Relaxed structures: NbIr

Biaxial strain was applied to NbIr in the (110) plane. Positive strain is tensile. The atoms and the rest of the lattice relaxed, so that the only stress is the imposed one.

NbIr (P4/mmm), relaxed in vdW-DF-cx (VASP):
{"group": "P4/mmm", "cell": {"a": 2.856, "c": 3.875}, "sites": [["Ir", "1d", 0.5, 0.5, 0.5], ["Nb", "1a", 0, 0, 0]]}

NbIr (P4/mmm), relaxed in N12 (VASP):
{"group": "P4/mmm", "cell": {"a": 2.847, "c": 3.859}, "sites": [["Ir", "1d", 0.5, 0.5, 0.5], ["Nb", "1a", 0, 0, 0]]}

NbIr (P4/mmm), -1.6% biaxial strain in the (110) plane, relaxed in r2SCAN (our DFT code):
{"group": "Cmmm", "cell": {"a": 3.982, "b": 4.135, "c": 3.809}, "sites": [["Ir", "2c", 0, 0.5, 0.5], ["Nb", "2a", 0, 0, 0]]}

NbIr (P4/mmm), -1.6% biaxial strain in the (110) plane, relaxed in PBEsol (our DFT code):
{"group": "Cmmm", "cell": {"a": 3.955, "b": 4.104, "c": 3.794}, "sites": [["Ir", "2c", 0, 0.5, 0.5], ["Nb", "2a", 0, 0, 0]]}

NbIr (P4/mmm), -1.6% biaxial strain in the (110) plane, relaxed in vdW-DF-cx (VASP):
{"group": "Cmmm", "cell": {"a": 3.974, "b": 4.125, "c": 3.813}, "sites": [["Ir", "2c", 0, 0.5, 0.5], ["Nb", "2a", 0, 0, 0]]}

NbIr (P4/mmm), -1.6% biaxial strain in the (110) plane, relaxed in N12 (VASP):
{"group": "Cmmm", "cell": {"a": 3.961, "b": 4.113, "c": 3.797}, "sites": [["Ir", "2c", 0, 0.5, 0.5], ["Nb", "2a", 0, 0, 0]]}

NbIr (P4/mmm), -1.6% biaxial strain in the (110) plane, relaxed in HSE06 (our DFT code):
{"group": "Cmmm", "cell": {"a": 3.964, "b": 4.096, "c": 3.79}, "sites": [["Ir", "2c", 0, 0.5, 0.5], ["Nb", "2a", 0, 0, 0]]}

NbIr (P4/mmm), -0.8% biaxial strain in the (110) plane, relaxed in r2SCAN (our DFT code):
{"group": "Cmmm", "cell": {"a": 4.014, "b": 4.092, "c": 3.84}, "sites": [["Ir", "2c", 0, 0.5, 0.5], ["Nb", "2a", 0, 0, 0]]}

NbIr (P4/mmm), -0.8% biaxial strain in the (110) plane, relaxed in PBEsol (our DFT code):
{"group": "Cmmm", "cell": {"a": 3.987, "b": 4.061, "c": 3.825}, "sites": [["Ir", "2c", 0, 0.5, 0.5], ["Nb", "2a", 0, 0, 0]]}

NbIr (P4/mmm), -0.8% biaxial strain in the (110) plane, relaxed in vdW-DF-cx (VASP):
{"group": "Cmmm", "cell": {"a": 4.006, "b": 4.081, "c": 3.844}, "sites": [["Ir", "2c", 0, 0.5, 0.5], ["Nb", "2a", 0, 0, 0]]}

NbIr (P4/mmm), -0.8% biaxial strain in the (110) plane, relaxed in N12 (VASP):
{"group": "Cmmm", "cell": {"a": 3.994, "b": 4.069, "c": 3.828}, "sites": [["Ir", "2c", 0, 0.5, 0.5], ["Nb", "2a", 0, 0, 0]]}

NbIr (P4/mmm), +0.8% biaxial strain in the (110) plane, relaxed in r2SCAN (our DFT code):
{"group": "Cmmm", "cell": {"a": 4.004, "b": 4.079, "c": 3.902}, "sites": [["Ir", "2c", 0, 0.5, 0.5], ["Nb", "2a", 0, 0, 0]]}

NbIr (P4/mmm), +0.8% biaxial strain in the (110) plane, relaxed in PBEsol (our DFT code):
{"group": "Cmmm", "cell": {"a": 3.975, "b": 4.051, "c": 3.887}, "sites": [["Ir", "2c", 0, 0.5, 0.5], ["Nb", "2a", 0, 0, 0]]}

NbIr (P4/mmm), +0.8% biaxial strain in the (110) plane, relaxed in vdW-DF-cx (VASP):
{"group": "Cmmm", "cell": {"a": 3.995, "b": 4.071, "c": 3.906}, "sites": [["Ir", "2c", 0, 0.5, 0.5], ["Nb", "2a", 0, 0, 0]]}

NbIr (P4/mmm), +0.8% biaxial strain in the (110) plane, relaxed in N12 (VASP):
{"group": "Cmmm", "cell": {"a": 3.982, "b": 4.058, "c": 3.89}, "sites": [["Ir", "2c", 0, 0.5, 0.5], ["Nb", "2a", 0, 0, 0]]}

NbIr (P4/mmm), +1.6% biaxial strain in the (110) plane, relaxed in r2SCAN (our DFT code):
{"group": "Cmmm", "cell": {"a": 3.959, "b": 4.111, "c": 3.933}, "sites": [["Ir", "2c", 0, 0.5, 0.5], ["Nb", "2a", 0, 0, 0]]}

NbIr (P4/mmm), +1.6% biaxial strain in the (110) plane, relaxed in PBEsol (our DFT code):
{"group": "Cmmm", "cell": {"a": 3.931, "b": 4.083, "c": 3.917}, "sites": [["Ir", "2c", 0, 0.5, 0.5], ["Nb", "2a", 0, 0, 0]]}

NbIr (P4/mmm), +1.6% biaxial strain in the (110) plane, relaxed in vdW-DF-cx (VASP):
{"group": "Cmmm", "cell": {"a": 3.95, "b": 4.103, "c": 3.937}, "sites": [["Ir", "2c", 0, 0.5, 0.5], ["Nb", "2a", 0, 0, 0]]}

NbIr (P4/mmm), +1.6% biaxial strain in the (110) plane, relaxed in N12 (VASP):
{"group": "Cmmm", "cell": {"a": 3.938, "b": 4.09, "c": 3.921}, "sites": [["Ir", "2c", 0, 0.5, 0.5], ["Nb", "2a", 0, 0, 0]]}

NbIr (P4/mmm), +1.6% biaxial strain in the (110) plane, relaxed in HSE06 (our DFT code):
{"group": "Cmmm", "cell": {"a": 3.956, "b": 4.093, "c": 3.913}, "sites": [["Ir", "2c", 0, 0.5, 0.5], ["Nb", "2a", 0, 0, 0]]}

NbIr (P4/mmm), +1.6% biaxial strain in the (110) plane, other dimensions held, relaxed in r2SCAN (our DFT code):
{"group": "Cmmm", "cell": {"a": 4.047, "b": 4.111, "c": 3.933}, "sites": [["Ir", "2c", 0, 0.5, 0.5], ["Nb", "2a", 0, 0, 0]]}

NbIr (P4/mmm), +1.6% biaxial strain in the (110) plane, other dimensions held, relaxed in PBEsol (our DFT code):
{"group": "Cmmm", "cell": {"a": 4.019, "b": 4.083, "c": 3.917}, "sites": [["Ir", "2c", 0, 0.5, 0.5], ["Nb", "2a", 0, 0, 0]]}

NbIr (P4/mmm), +1.6% biaxial strain in the (110) plane, other dimensions held, relaxed in vdW-DF-cx (VASP):
{"group": "Cmmm", "cell": {"a": 4.039, "b": 4.103, "c": 3.937}, "sites": [["Ir", "2c", 0, 0.5, 0.5], ["Nb", "2a", 0, 0, 0]]}

NbIr (P4/mmm), +1.6% biaxial strain in the (110) plane, other dimensions held, relaxed in N12 (VASP):
{"group": "Cmmm", "cell": {"a": 4.026, "b": 4.09, "c": 3.921}, "sites": [["Ir", "2c", 0, 0.5, 0.5], ["Nb", "2a", 0, 0, 0]]}

NbIr (P4/mmm), +1.6% biaxial strain in the (110) plane, other dimensions held, relaxed in HSE06 (our DFT code):
{"group": "Cmmm", "cell": {"a": 4.028, "b": 4.093, "c": 3.913}, "sites": [["Ir", "2c", 0, 0.5, 0.5], ["Nb", "2a", 0, 0, 0]]}
